Relaxed structures from a DFT study of N on O's site in ZrO2 (Pca21)

They can include metastable forms and reference structures, such as a clean host or a free molecule. Learned potentials proposed many of the starting structures, and made any amorphous part.

A periodic cell (NO127Zr64, charge +5), relaxed in r2SCAN:
192
Lattice="0 10.1442 10.1948 0 10.1442 -10.1948 -10.5722 10.1442 0" pbc="T T T"
O -1.22 10.323 -8.955
O -3.849 15.006 -8.907
O -6.496 15.415 -8.922
O -1.714 12.906 -8.406
O -7.252 18.162 -8.329
Zr -0.197 8.947 -7.657
Zr -2.818 11.289 -7.664
Zr -8.086 16.385 -7.651
Zr -5.458 14.029 -7.641
O -1.402 10.345 -6.372
O -6.742 15.359 -6.39
O -4.098 15.017 -6.345
O -1.541 15.411 -6.271
O -9.323 20.009 -6.322
O -6.677 20.278 -6.224
O -8.786 22.488 -5.966
O -0.743 7.928 -5.867
O -3.364 12.317 -5.87
O -3.399 17.456 -5.894
O -6.015 13.004 -5.805
O -8.654 17.338 -5.811
O -6.03 18.002 -5.839
O -0.787 13.026 -5.739
Zr -2.485 8.952 -5.095
Zr -5.114 11.314 -5.119
Zr -7.787 14.027 -5.102
Zr -10.444 16.372 -5.114
Zr -5.13 16.38 -5.099
Zr -10.428 21.437 -5.055
Zr -2.581 13.962 -4.983
Zr -7.784 18.953 -4.984
O -6.514 15.389 -3.861
O -1.218 5.258 -3.794
O -3.88 9.949 -3.816
O -1.233 10.329 -3.813
O -6.511 10.355 -3.792
O -9.177 15.018 -3.804
O -3.865 15.057 -3.783
O -1.226 15.371 -3.778
O -9.15 20.116 -3.809
O -3.854 20.112 -3.826
O -6.485 20.442 -3.775
O -9.141 25.163 -3.85
O -4.536 12.374 -3.351
O -7.157 23.097 -3.421
O -1.925 7.948 -3.286
O -4.554 17.417 -3.291
O -9.84 17.45 -3.334
O -1.915 18.066 -3.323
O -9.83 22.5 -3.323
O -1.941 13.008 -3.216
O -7.248 13.086 -3.161
O -7.192 18.078 -3.218
Zr -0.161 8.981 -2.567
Zr -5.391 14.053 -2.617
Zr -8.136 16.415 -2.587
Zr -0.163 3.876 -2.547
Zr -2.794 6.258 -2.543
Zr -5.464 8.955 -2.518
Zr -8.101 11.341 -2.533
Zr -2.815 11.301 -2.533
Zr -0.153 14.019 -2.525
Zr -2.795 16.408 -2.521
Zr -5.404 19.099 -2.525
Zr -8.068 21.464 -2.541
O -6.635 15.493 -1.367
O -4.068 9.939 -1.265
O -1.427 10.317 -1.269
O -9.357 20.11 -1.277
O -4.049 20.122 -1.271
O -6.699 20.483 -1.259
O -9.342 25.185 -1.282
O -1.414 5.256 -1.238
O -6.731 10.329 -1.217
O -4.071 15.01 -1.247
O -9.333 15.059 -1.223
O -1.422 15.399 -1.248
O -0.72 7.957 -0.754
O -5.989 12.993 -0.772
O -8.675 17.419 -0.765
O -8.643 22.496 -0.76
O -6.009 23.158 -0.778
O -0.7 2.864 -0.733
O -3.358 7.268 -0.734
O -6.024 7.963 -0.695
O -8.699 12.345 -0.736
O -3.368 12.316 -0.732
O -0.708 13.018 -0.712
O -3.378 17.4 -0.723
O -5.975 18.107 -0.708
O -0.737 18.093 -0.748
O -3.344 22.495 -0.75
O -8.629 27.571 -0.735
Zr -7.625 14.06 -0.35
Zr -10.495 11.235 -0.152
Zr -2.463 3.884 0.001
Zr -5.125 6.237 -0.031
Zr -7.786 8.956 0.04
Zr -2.493 8.972 -0.001
Zr -5.101 11.284 0.002
Zr -2.479 14.022 -0.005
Zr -5.121 16.406 0.014
Zr -10.456 16.509 -0.007
Zr -7.761 19.113 -0.046
Zr -2.494 19.09 -0.021
Zr -10.408 21.465 0.006
Zr -5.124 21.491 -0.008
Zr -7.77 24.175 0.002
Zr -10.407 26.544 -0.015
O -9.264 14.433 1.196
O -6.583 15.151 1.237
O -1.238 5.28 1.337
O -3.854 9.956 1.292
O -9.205 10.241 1.332
O -1.206 10.308 1.279
O -3.832 15.048 1.298
O -1.204 15.417 1.296
O -9.143 20.058 1.284
O -3.868 20.081 1.268
O -6.501 20.491 1.283
O -9.145 25.189 1.277
O -6.483 10.376 1.383
O -4.639 12.376 1.748
O -7.868 12.912 1.666
O -7.176 18.092 1.713
O -4.576 7.254 1.782
O -1.872 7.91 1.769
O -1.947 13.014 1.814
N -9.039 13.36 1.836
O -9.743 17.24 1.838
O -4.601 17.368 1.828
O -1.951 18.111 1.813
O -9.842 22.469 1.82
O -4.506 22.502 1.797
O -7.196 23.151 1.804
O -9.828 27.627 1.768
Zr -2.861 6.288 2.535
Zr -0.15 8.926 2.534
Zr -0.169 14.02 2.534
Zr -5.44 19.119 2.5
Zr -8.09 21.465 2.543
Zr -5.41 8.9 2.582
Zr -2.809 11.333 2.55
Zr -5.318 14.069 2.588
Zr -2.786 16.419 2.555
Zr -0.436 4.025 2.806
Zr -7.967 11.032 2.827
Zr -7.899 16.671 2.881
O -4.09 9.988 3.837
O -1.434 10.304 3.796
O -9.368 15.113 3.752
O -1.449 15.389 3.842
O -9.353 20.079 3.83
O -4.063 20.067 3.819
O -6.68 20.437 3.836
O -9.377 25.15 3.822
O -4.078 15.043 3.857
O -6.688 15.279 3.851
O -6.218 12.77 4.022
O -6.211 17.898 4.152
O -0.731 7.921 4.333
O -3.445 12.401 4.307
O -0.738 12.996 4.354
O -3.41 17.429 4.374
O -8.629 22.445 4.394
O -8.712 17.474 4.51
Zr -2.492 8.963 5.081
Zr -5.139 11.321 5.122
Zr -7.807 13.985 5.103
Zr -2.47 14.021 5.112
Zr -5.123 16.414 5.136
Zr -10.421 21.466 5.083
Zr -10.465 16.423 5.176
Zr -7.767 19.196 5.151
O -1.226 10.321 6.355
O -3.857 15.044 6.38
O -6.514 15.367 6.366
O -9.162 20.097 6.397
O -4.547 12.374 6.853
O -1.913 13.023 6.909
O -4.585 17.418 6.913
O -7.188 18.085 6.882
O -9.871 22.463 6.925
O -9.872 17.374 6.959
Zr -0.178 8.933 7.613
Zr -2.813 11.338 7.618
Zr -5.431 14.044 7.648
Zr -8.08 16.395 7.641
O -1.423 10.318 8.882
O -4.051 15.02 8.924
O -6.704 15.398 8.913
O -9.364 20.063 8.928

A periodic cell (NO63Zr32, charge +4, atomic moments summing to 0.8 μB), relaxed in r2SCAN:
96
Lattice="10.5722 0 0 5.2861 -10.1442 0 5.2861 0 -10.1948" pbc="T T T"
Zr 8.055 -1.193 -10.187
O 11.974 -10.073 -8.957
O 11.912 -5.316 -8.973
O 9.229 -4.689 -8.999
O 14.73 -9.981 -8.935
O 19.958 -9.903 -8.936
O 17.254 -5.235 -8.919
O 14.596 -4.906 -8.944
O 12.036 -0.17 -8.926
O 16.629 -7.889 -8.442
O 13.843 -7.308 -8.425
O 8.861 -7.247 -8.417
O 11.27 -2.931 -8.414
O 5.995 -2.791 -8.431
O 13.934 -2.159 -8.371
O 8.579 -2.058 -8.294
Zr 10.294 -5.899 -7.751
Zr 13.301 -9.103 -7.716
Zr 18.356 -8.927 -7.679
Zr 15.689 -6.236 -7.67
Zr 13.056 -3.873 -7.695
Zr 7.687 -3.804 -7.675
Zr 10.496 -1.218 -7.659
Zr 5.122 -1.127 -7.652
N 11.357 -7.669 -6.808
O 14.517 -9.962 -6.366
O 6.447 -5.215 -6.382
O 11.796 -5.203 -6.386
O 9.119 -4.924 -6.391
O 14.452 -4.807 -6.387
O 6.602 -0.181 -6.382
O 11.825 -0.138 -6.387
O 9.161 -9.911 -6.348
O 12.429 -7.849 -6.013
O 10.257 -7.406 -6.044
O 7.273 -7.875 -5.895
O 15.077 -7.283 -5.891
O 12.515 -2.856 -5.881
O 9.892 -2.206 -5.852
O 7.223 -2.895 -5.805
O 4.617 -2.097 -5.819
Zr 16.063 -8.934 -5.101
Zr 7.962 -6.17 -5.053
Zr 13.469 -6.092 -5.072
Zr 10.755 -3.868 -5.082
Zr 5.433 -3.812 -5.103
Zr 8.151 -1.218 -5.131
Zr 13.351 -1.197 -5.11
Zr 10.71 -9.249 -4.941
O 14.661 -9.954 -3.853
O 9.357 -4.922 -3.858
O 9.351 -10.052 -3.752
O 12.011 -5.258 -3.823
O 6.698 -5.233 -3.831
O 14.652 -4.883 -3.837
O 6.732 -0.252 -3.819
O 12.025 -0.152 -3.834
O 8.714 -7.345 -3.453
O 11.323 -7.984 -3.374
O 13.952 -7.283 -3.368
O 6.046 -7.92 -3.309
O 11.306 -2.879 -3.313
O 3.361 -2.239 -3.304
O 8.664 -2.211 -3.325
O 5.993 -2.912 -3.235
Zr 13.067 -8.948 -2.585
Zr 5.12 -6.271 -2.551
Zr 10.426 -6.278 -2.594
Zr 7.798 -3.874 -2.559
Zr 10.413 -1.204 -2.605
Zr 7.79 -8.953 -2.537
Zr 13.051 -3.879 -2.532
Zr 5.114 -1.264 -2.474
O 14.431 -9.973 -1.315
O 6.529 -5.27 -1.315
O 11.772 -5.267 -1.28
O 3.862 -4.917 -1.301
O 9.161 -4.902 -1.311
O 1.204 -0.223 -1.313
O 6.508 -0.182 -1.282
O 9.117 -9.976 -1.241
O 12.501 -7.928 -0.794
O 4.552 -7.275 -0.761
O 9.804 -7.315 -0.834
O 9.84 -2.196 -0.771
O 7.14 -7.954 -0.726
O 1.918 -2.885 -0.73
O 7.204 -2.87 -0.747
O 4.522 -2.201 -0.698
Zr 5.363 -9.041 -0.184
Zr 8.091 -6.269 -0.064
Zr 5.464 -3.892 -0.095
Zr 10.764 -8.956 -0.049
Zr 13.339 -6.234 -0.032
Zr 10.706 -3.891 -0.037
Zr 8.09 -1.192 -0.011

A periodic cell (NO127Zr64, charge +4, atomic moments summing to 0.8 μB), relaxed in r2SCAN:
192
Lattice="0 10.1442 10.1948 0 10.1442 -10.1948 -10.5722 10.1442 0" pbc="T T T"
O -1.183 10.384 -8.905
O -3.866 15.023 -8.9
O -6.514 15.442 -8.91
O -1.678 13.031 -8.392
O -7.26 18.181 -8.324
Zr -2.775 11.357 -7.65
Zr -0.164 8.975 -7.621
Zr -5.452 14.057 -7.648
Zr -8.094 16.418 -7.645
N -9.791 22.763 -6.776
O -6.724 15.419 -6.363
O -1.406 10.356 -6.312
O -4.102 15.072 -6.339
O -9.279 20.115 -6.342
O -0.322 12.882 -6.02
O -8.726 22.583 -5.966
O -3.241 12.401 -5.859
O -0.683 8 -5.791
O -5.963 13.044 -5.815
O -8.641 17.398 -5.797
O -3.373 17.426 -5.814
O -5.991 18.107 -5.827
Zr -2.504 8.937 -5.08
Zr -5.106 11.351 -5.098
Zr -7.768 14.038 -5.108
Zr -10.422 16.393 -5.098
Zr -5.156 16.427 -5.073
Zr -7.735 19.056 -5.083
Zr -2.602 14.115 -5.013
Zr -10.438 21.196 -4.898
O -1.226 5.256 -3.829
O -3.844 9.989 -3.809
O -6.484 10.365 -3.812
O -9.153 15.02 -3.835
O -3.874 15.061 -3.785
O -6.508 15.4 -3.808
O -1.218 15.381 -3.829
O -9.143 20.044 -3.775
O -3.868 20.115 -3.817
O -6.515 20.486 -3.81
O -9.134 25.197 -3.79
O -1.227 10.233 -3.731
O -1.844 12.944 -3.429
O -1.934 7.922 -3.261
O -4.528 12.395 -3.308
O -7.229 13.034 -3.254
O -7.209 18.086 -3.278
O -1.93 18.096 -3.293
O -9.824 22.466 -3.344
O -7.212 23.182 -3.32
O -9.876 17.368 -3.233
O -4.58 17.421 -3.25
Zr -0.163 3.891 -2.573
Zr -8.085 16.384 -2.564
Zr -2.812 6.249 -2.547
Zr -0.162 8.876 -2.45
Zr -5.454 8.972 -2.548
Zr -8.087 11.334 -2.549
Zr -2.806 11.34 -2.529
Zr -5.469 14.04 -2.529
Zr -0.146 14.03 -2.55
Zr -2.807 16.446 -2.512
Zr -5.446 19.121 -2.533
Zr -8.064 21.495 -2.516
O -1.412 5.249 -1.284
O -4.082 9.975 -1.265
O -6.729 10.342 -1.251
O -9.337 15.025 -1.288
O -4.086 15.048 -1.259
O -6.719 15.418 -1.26
O -1.429 15.397 -1.284
O -9.357 20.124 -1.255
O -4.063 20.115 -1.257
O -6.705 20.49 -1.254
O -9.366 25.191 -1.262
O -1.45 10.326 -1.241
O -3.382 12.369 -0.756
O -0.746 13.007 -0.788
O -8.652 22.515 -0.751
O -0.701 2.894 -0.716
O -3.367 7.269 -0.714
O -6.026 7.959 -0.714
O -0.735 7.962 -0.67
O -8.705 12.32 -0.66
O -6.041 13.027 -0.727
O -8.655 17.434 -0.732
O -3.36 17.412 -0.696
O -6.003 18.11 -0.712
O -0.728 18.107 -0.739
O -3.334 22.493 -0.727
O -5.998 23.173 -0.731
O -8.641 27.558 -0.708
Zr -10.491 11.254 -0.164
Zr -10.384 16.423 -0.063
Zr -2.489 3.902 -0.023
Zr -5.13 6.249 -0.022
Zr -7.772 8.955 0
Zr -2.514 8.977 0.024
Zr -5.114 11.351 -0.02
Zr -7.787 14.027 -0.032
Zr -2.494 14.058 -0.003
Zr -5.153 16.406 0.014
Zr -7.759 19.13 0.008
Zr -2.493 19.099 0.018
Zr -10.424 21.483 0.004
Zr -5.107 21.488 0.012
Zr -7.777 24.193 0.013
Zr -10.425 26.558 -0.005
O -1.327 5.438 1.221
O -3.864 9.994 1.285
O -9.18 10.202 1.271
O -6.462 10.317 1.275
O -1.217 10.354 1.29
O -9.233 14.992 1.258
O -3.888 15.036 1.28
O -6.557 15.378 1.29
O -1.231 15.426 1.271
O -9.147 20.109 1.287
O -3.837 20.128 1.295
O -6.487 20.495 1.288
O -9.156 25.212 1.282
O -4.602 7.267 1.808
O -4.626 12.353 1.824
O -7.362 12.996 1.825
O -1.945 13.043 1.805
O -9.888 17.374 1.839
O -4.584 17.421 1.832
O -7.222 18.118 1.839
O -9.849 22.512 1.802
O -4.48 22.533 1.816
O -7.192 23.181 1.821
O -9.846 27.631 1.796
O -1.982 8.023 1.888
O -1.928 18.134 1.852
Zr -0.269 4.256 2.467
Zr -0.166 8.982 2.547
Zr -7.885 11.195 2.505
Zr -0.164 14.047 2.545
Zr -8.097 16.449 2.549
Zr -2.813 16.402 2.526
Zr -8.092 21.486 2.55
Zr -2.879 6.325 2.552
Zr -5.402 8.956 2.557
Zr -2.802 11.356 2.555
Zr -5.467 14.047 2.557
Zr -5.432 19.134 2.558
O -1.45 5.216 3.833
O -4.063 9.977 3.837
O -1.424 10.353 3.829
O -4.082 15.036 3.818
O -9.36 15.09 3.849
O -1.431 15.43 3.821
O -6.689 15.47 3.839
O -9.356 20.119 3.827
O -4.036 20.15 3.828
O -6.697 20.508 3.832
O -9.362 25.193 3.817
O -6.665 10.331 3.851
O -6.106 13.009 4.346
O -0.714 7.959 4.377
O -3.389 12.366 4.369
O -0.72 13.04 4.365
O -8.62 17.433 4.386
O -3.34 17.41 4.364
O -5.968 18.147 4.391
O -8.64 22.494 4.374
Zr -2.487 8.988 5.085
Zr -5.115 11.351 5.115
Zr -2.482 14.055 5.09
Zr -5.098 16.446 5.09
Zr -10.396 16.462 5.144
Zr -7.754 19.142 5.093
Zr -10.413 21.488 5.094
Zr -7.69 14.211 5.159
O -1.228 10.338 6.368
O -3.873 15.04 6.376
O -6.5 15.44 6.382
O -9.141 20.114 6.372
O -4.577 12.344 6.924
O -1.935 13.032 6.913
O -9.858 17.41 6.937
O -4.572 17.428 6.918
O -7.225 18.127 6.934
O -9.875 22.458 6.958
Zr -0.177 8.958 7.607
Zr -2.815 11.345 7.625
Zr -5.442 14.032 7.658
Zr -8.081 16.438 7.684
O -1.429 10.327 8.903
O -4.06 15.021 8.931
O -6.707 15.403 8.926
O -9.363 20.062 8.904

A periodic cell (NO63Zr32, charge +4, atomic moments summing to 0.8 μB), relaxed in r2SCAN:
96
Lattice="10.5722 0 0 5.2861 -10.1442 0 5.2861 0 -10.1948" pbc="T T T"
Zr 18.666 -6.229 -10.192
Zr 15.99 -3.91 -10.149
O 6.62 -0.114 -8.962
O 14.73 -9.965 -8.927
O 19.939 -9.923 -8.913
O 11.917 -5.297 -8.923
O 17.311 -5.249 -8.866
O 14.606 -5.091 -8.876
O 9.282 -4.744 -8.903
O 12.04 -0.172 -8.903
O 16.545 -7.904 -8.396
O 8.835 -7.285 -8.418
O 11.271 -2.918 -8.374
O 13.934 -2.228 -8.386
O 5.959 -2.899 -8.32
O 13.337 -7.372 -8.203
O 8.54 -1.965 -8.229
Zr 13.225 -9.463 -7.65
Zr 18.344 -8.935 -7.645
Zr 10.293 -6.028 -7.573
Zr 13.053 -3.906 -7.644
Zr 7.752 -3.79 -7.635
Zr 5.071 -1.195 -7.638
Zr 10.532 -1.236 -7.599
N 12.178 -7.403 -7.474
Zr 15.831 -6.2 -7.534
O 9.135 -9.941 -6.367
O 6.537 -0.185 -6.367
O 11.815 -0.139 -6.352
O 14.516 -10.022 -6.272
O 6.551 -5.202 -6.337
O 11.833 -5.214 -6.306
O 9.161 -4.839 -6.335
O 14.488 -4.824 -6.343
O 12.504 -7.844 -6.221
O 7.203 -7.87 -5.87
O 9.898 -7.269 -5.865
O 12.524 -2.843 -5.866
O 15.111 -7.263 -5.847
O 7.243 -2.873 -5.772
O 9.907 -2.204 -5.787
O 4.602 -2.132 -5.787
Zr 10.652 -8.997 -5.067
Zr 16.057 -8.93 -5.056
Zr 5.481 -3.817 -5.065
Zr 13.37 -1.183 -5.078
Zr 8.121 -6.25 -5.044
Zr 13.467 -6.103 -5.019
Zr 10.778 -3.858 -5.031
Zr 8.131 -1.241 -5.005
O 14.667 -9.954 -3.788
O 9.366 -9.943 -3.802
O 6.732 -5.254 -3.807
O 12.054 -5.224 -3.752
O 9.403 -4.901 -3.786
O 14.662 -4.862 -3.801
O 6.719 -0.155 -3.832
O 12.028 -0.154 -3.811
O 11.357 -7.891 -3.413
O 13.978 -7.282 -3.356
O 6.037 -7.942 -3.251
O 8.68 -7.276 -3.262
O 11.337 -2.861 -3.26
O 6.029 -2.867 -3.245
O 3.371 -2.177 -3.247
O 8.677 -2.207 -3.244
Zr 13.064 -8.944 -2.578
Zr 10.44 -1.201 -2.556
Zr 7.79 -8.953 -2.514
Zr 5.14 -6.265 -2.545
Zr 10.453 -6.258 -2.521
Zr 7.788 -3.901 -2.543
Zr 13.077 -3.853 -2.48
Zr 5.143 -1.184 -2.534
O 9.167 -9.958 -1.259
O 14.44 -9.975 -1.287
O 6.534 -5.279 -1.28
O 3.885 -4.909 -1.255
O 9.158 -4.87 -1.251
O 1.242 -0.218 -1.293
O 6.536 -0.186 -1.279
O 11.779 -5.248 -1.218
O 12.487 -7.903 -0.79
O 4.566 -7.286 -0.747
O 9.793 -7.292 -0.702
O 7.218 -2.9 -0.71
O 4.555 -2.195 -0.705
O 9.883 -2.188 -0.699
O 7.154 -7.977 -0.635
O 1.931 -2.905 -0.648
Zr 5.355 -9.056 -0.152
Zr 8.034 -6.224 -0.087
Zr 10.788 -8.952 -0.031
Zr 5.456 -3.891 -0.03
Zr 2.819 -1.208 -0.043
Zr 8.089 -1.211 -0.007

A periodic cell (NO63Zr32, charge +5), relaxed in HSE06:
96
Lattice="10.5722 0 0 5.2861 -10.1442 0 5.2861 0 -10.1948" pbc="T T T"
Zr 8.034 -1.21 -10.174
Zr 13.371 -1.202 -10.184
O 11.887 -5.321 -8.966
O 9.191 -4.663 -9.011
O 11.984 -10.03 -8.941
O 14.749 -10.013 -8.923
O 19.96 -9.925 -8.913
O 17.242 -5.231 -8.902
O 14.588 -4.933 -8.926
O 12.038 -0.173 -8.913
O 16.63 -7.886 -8.449
O 8.892 -7.252 -8.412
O 13.818 -7.342 -8.424
O 11.267 -2.951 -8.408
O 5.986 -2.771 -8.439
O 13.928 -2.188 -8.371
O 8.566 -2.059 -8.286
Zr 10.226 -5.838 -7.809
Zr 13.361 -9.142 -7.73
Zr 18.341 -8.939 -7.659
Zr 13.058 -3.883 -7.678
Zr 7.646 -3.786 -7.658
Zr 15.688 -6.244 -7.643
Zr 10.498 -1.253 -7.636
Zr 5.112 -1.129 -7.62
N 11.397 -7.35 -6.618
O 11.766 -5.261 -6.365
O 6.422 -5.203 -6.358
O 9.085 -4.959 -6.387
O 14.439 -4.827 -6.363
O 11.824 -0.15 -6.377
O 6.589 -0.129 -6.373
O 14.521 -9.992 -6.345
O 9.156 -9.908 -6.311
O 12.362 -7.867 -6.01
O 10.304 -7.44 -6.022
O 7.259 -7.866 -5.915
O 15.052 -7.318 -5.899
O 12.495 -2.888 -5.881
O 9.875 -2.244 -5.856
O 7.19 -2.869 -5.817
O 4.595 -2.104 -5.819
Zr 16.067 -8.951 -5.08
Zr 5.432 -3.803 -5.079
Zr 8.157 -1.234 -5.112
Zr 13.336 -1.231 -5.086
Zr 7.931 -6.183 -5.023
Zr 13.526 -6.092 -5.003
Zr 10.743 -3.878 -5.044
Zr 10.698 -9.317 -4.865
O 14.666 -9.977 -3.833
O 12.028 -5.261 -3.806
O 6.709 -5.217 -3.806
O 9.365 -4.962 -3.85
O 14.681 -4.915 -3.815
O 6.737 -0.274 -3.798
O 12.028 -0.152 -3.821
O 9.341 -10.112 -3.71
O 8.731 -7.392 -3.479
O 11.339 -7.993 -3.393
O 13.972 -7.309 -3.355
O 6.063 -7.904 -3.334
O 11.305 -2.875 -3.32
O 3.363 -2.288 -3.314
O 8.677 -2.244 -3.343
O 5.996 -2.911 -3.231
Zr 13.065 -8.961 -2.563
Zr 10.414 -6.305 -2.575
Zr 10.4 -1.222 -2.579
Zr 7.779 -8.961 -2.515
Zr 5.131 -6.297 -2.506
Zr 7.793 -3.873 -2.533
Zr 13.033 -3.883 -2.501
Zr 5.101 -1.303 -2.428
O 14.414 -9.991 -1.291
O 6.516 -5.259 -1.297
O 11.748 -5.271 -1.263
O 3.84 -4.943 -1.292
O 9.141 -4.931 -1.298
O 1.178 -0.22 -1.296
O 6.487 -0.177 -1.271
O 9.089 -10.003 -1.218
O 12.476 -7.921 -0.807
O 4.527 -7.295 -0.753
O 9.776 -7.345 -0.844
O 7.172 -2.853 -0.754
O 9.806 -2.229 -0.782
O 7.104 -7.939 -0.748
O 1.884 -2.88 -0.735
O 4.483 -2.229 -0.693
Zr 5.351 -9.05 -0.171
Zr 5.464 -3.886 -0.094
Zr 10.762 -8.96 -0.038
Zr 8.079 -6.286 -0.05
Zr 13.305 -6.242 -0.034
Zr 10.687 -3.899 -0.02

A periodic cell (NO63Zr32, charge +4, net moment 1 μB), relaxed in HSE06:
96
Lattice="10.5722 0 0 5.2861 -10.1442 0 5.2861 0 -10.1948" pbc="T T T"
Zr 16.042 -8.968 -10.183
Zr 13.394 -6.294 -10.193
Zr 10.741 -3.935 -10.167
Zr 15.961 -3.846 -10.177
Zr 8.183 -1.259 -10.171
N 9.969 -7.487 -9.101
O 14.743 -10.018 -8.886
O 19.965 -10.003 -8.912
O 11.989 -5.339 -8.854
O 17.23 -5.238 -8.893
O 9.276 -4.888 -8.903
O 14.631 -4.934 -8.904
O 12.023 -0.237 -8.894
O 6.753 -0.011 -8.895
O 8.775 -7.367 -8.502
O 16.675 -7.909 -8.421
O 13.911 -7.353 -8.435
O 11.277 -2.963 -8.358
O 6.012 -2.822 -8.401
O 13.945 -2.224 -8.405
O 8.657 -2.174 -8.327
Zr 7.723 -3.849 -7.652
Zr 18.264 -9.1 -7.576
Zr 15.673 -6.277 -7.614
Zr 13.094 -3.876 -7.623
Zr 10.456 -1.264 -7.608
Zr 5.122 -1.194 -7.597
Zr 13.255 -9.046 -7.548
Zr 10.431 -5.961 -7.448
O 6.491 -5.25 -6.369
O 14.408 -4.94 -6.354
O 6.528 -0.152 -6.367
O 9.15 -9.969 -6.345
O 14.478 -10.007 -6.321
O 11.802 -5.147 -6.267
O 9.144 -4.83 -6.345
O 11.794 -0.167 -6.35
O 12.403 -7.833 -6.061
O 7.197 -7.922 -5.866
O 9.825 -7.267 -5.948
O 15.091 -7.332 -5.851
O 7.208 -2.864 -5.85
O 12.513 -2.815 -5.841
O 4.572 -2.207 -5.849
O 9.878 -2.181 -5.773
Zr 10.745 -8.947 -5.111
Zr 8.097 -6.269 -5.093
Zr 13.371 -6.271 -5.054
Zr 5.464 -3.867 -5.108
Zr 8.084 -1.217 -5.067
Zr 16.047 -8.944 -5.038
Zr 10.769 -3.805 -4.986
Zr 13.405 -1.194 -5.046
O 9.407 -9.959 -3.795
O 14.645 -9.969 -3.82
O 6.731 -5.258 -3.817
O 12.061 -5.221 -3.765
O 9.382 -4.913 -3.809
O 14.684 -4.88 -3.841
O 6.728 -0.161 -3.823
O 12.035 -0.142 -3.812
O 11.372 -7.875 -3.414
O 8.676 -7.308 -3.337
O 14.015 -7.277 -3.252
O 6.04 -2.87 -3.296
O 3.404 -2.199 -3.271
O 8.68 -2.23 -3.286
O 6.031 -7.942 -3.229
O 11.356 -2.851 -3.244
Zr 5.201 -6.178 -2.663
Zr 13.051 -8.95 -2.572
Zr 10.404 -6.266 -2.565
Zr 10.402 -1.195 -2.602
Zr 7.836 -8.973 -2.532
Zr 7.779 -3.889 -2.52
Zr 13.103 -3.862 -2.515
Zr 5.167 -1.188 -2.541
O 14.5 -9.936 -1.296
O 11.714 -5.214 -1.266
O 3.855 -5.046 -1.298
O 9.121 -4.913 -1.258
O 1.326 -0.364 -1.308
O 6.546 -0.162 -1.259
O 9.181 -9.996 -1.237
O 6.478 -5.297 -1.249
O 12.5 -7.882 -0.803
O 9.817 -7.332 -0.798
O 9.866 -2.167 -0.755
O 7.111 -8.001 -0.683
O 7.213 -2.903 -0.712
O 4.578 -2.268 -0.742
O 1.983 -2.963 -0.649
O 4.528 -7.312 -0.207
Zr 5.554 -9.286 -0.123
Zr 13.147 -6.122 -0.064
Zr 8.101 -1.214 -0.003

A periodic cell (NO63Zr32, charge +3), relaxed in HSE06:
96
Lattice="10.5722 0 0 5.2861 -10.1442 0 5.2861 0 -10.1948" pbc="T T T"
Zr 16.045 -8.965 -10.187
Zr 13.38 -6.298 -10.191
Zr 10.741 -3.916 -10.177
Zr 15.982 -3.865 -10.18
Zr 8.143 -1.221 -10.173
Zr 13.384 -1.222 -10.19
N 10.151 -7.447 -9.124
O 12.018 -10.134 -8.893
O 14.729 -9.998 -8.886
O 19.948 -10.027 -8.914
O 12.007 -5.289 -8.869
O 17.263 -5.248 -8.891
O 14.652 -4.938 -8.9
O 9.277 -4.847 -8.905
O 12.023 -0.221 -8.898
O 8.856 -7.409 -8.499
O 16.682 -7.902 -8.42
O 13.887 -7.341 -8.412
O 11.273 -2.935 -8.364
O 6.011 -2.826 -8.403
O 13.94 -2.235 -8.398
O 8.632 -2.149 -8.324
Zr 18.298 -9.073 -7.604
Zr 13.229 -9.049 -7.555
Zr 15.682 -6.276 -7.615
Zr 13.083 -3.887 -7.62
Zr 7.727 -3.845 -7.644
Zr 5.123 -1.193 -7.604
Zr 10.45 -1.249 -7.615
Zr 10.4 -5.998 -7.518
O 9.151 -9.971 -6.351
O 6.478 -5.247 -6.365
O 9.121 -4.851 -6.356
O 6.527 -0.166 -6.361
O 11.8 -0.169 -6.358
O 14.472 -10.004 -6.326
O 11.792 -5.178 -6.296
O 14.409 -4.937 -6.349
O 12.425 -7.865 -6.019
O 7.203 -7.925 -5.868
O 9.842 -7.263 -5.921
O 15.102 -7.331 -5.846
O 7.205 -2.869 -5.833
O 12.509 -2.831 -5.834
O 4.57 -2.213 -5.85
O 9.874 -2.195 -5.788
Zr 10.74 -8.946 -5.109
Zr 8.104 -6.276 -5.089
Zr 13.368 -6.273 -5.064
Zr 5.456 -3.875 -5.098
Zr 8.092 -1.221 -5.06
Zr 13.402 -1.194 -5.056
Zr 16.052 -8.956 -5.046
Zr 10.765 -3.833 -5.017
O 9.401 -9.968 -3.799
O 14.655 -9.974 -3.817
O 6.725 -5.269 -3.81
O 12.051 -5.232 -3.776
O 9.381 -4.914 -3.808
O 14.681 -4.895 -3.829
O 6.73 -0.168 -3.819
O 12.034 -0.15 -3.812
O 11.355 -7.894 -3.384
O 8.671 -7.306 -3.321
O 6.029 -2.878 -3.287
O 11.337 -2.865 -3.256
O 3.392 -2.207 -3.277
O 8.671 -2.23 -3.28
O 6.016 -7.946 -3.228
O 14 -7.277 -3.242
Zr 13.049 -8.954 -2.567
Zr 10.411 -6.268 -2.553
Zr 5.189 -6.192 -2.624
Zr 10.414 -1.202 -2.585
Zr 7.813 -8.969 -2.514
Zr 7.776 -3.896 -2.526
Zr 13.087 -3.871 -2.516
Zr 5.151 -1.194 -2.538
O 14.468 -9.96 -1.293
O 6.483 -5.281 -1.254
O 11.744 -5.235 -1.252
O 3.849 -5.004 -1.289
O 9.126 -4.916 -1.257
O 1.298 -0.326 -1.296
O 6.528 -0.167 -1.261
O 9.173 -9.987 -1.24
O 12.514 -7.898 -0.788
O 9.834 -7.318 -0.776
O 9.861 -2.19 -0.752
O 7.14 -7.99 -0.695
O 1.969 -2.936 -0.668
O 7.208 -2.894 -0.723
O 4.565 -2.245 -0.732
O 4.586 -7.284 -0.316
Zr 5.46 -9.209 -0.108
Zr 13.219 -6.159 -0.034
